Relaxed structures: InGaAl2O6

The Ga and In atoms of InGaAl2O6 were arranged in different patterns on the sites that they share. All patterns used one cell of 20 atoms with 4 of these sites, and the atoms and the lattice relaxed.

InGaAl2O6 (R32), R32 order with 0% unlike pairs, relaxed in PBEsol (VASP):
{"group": "R32", "cell": {"a": 5.035, "c": 26.92}, "sites": [["Al", "6c", 0, 0, 0.1983], ["Al", "6c", 0, 0, 0.3017], ["Ga", "6c", 0, 0, 0.0508], ["In", "6c", 0, 0, 0.4441], ["O", "9d", 0, 0.6803, 0], ["O", "9e", 0, 0.6666, 0.5], ["O", "18f", 0.0285, 0.2953, 0.7482]]}
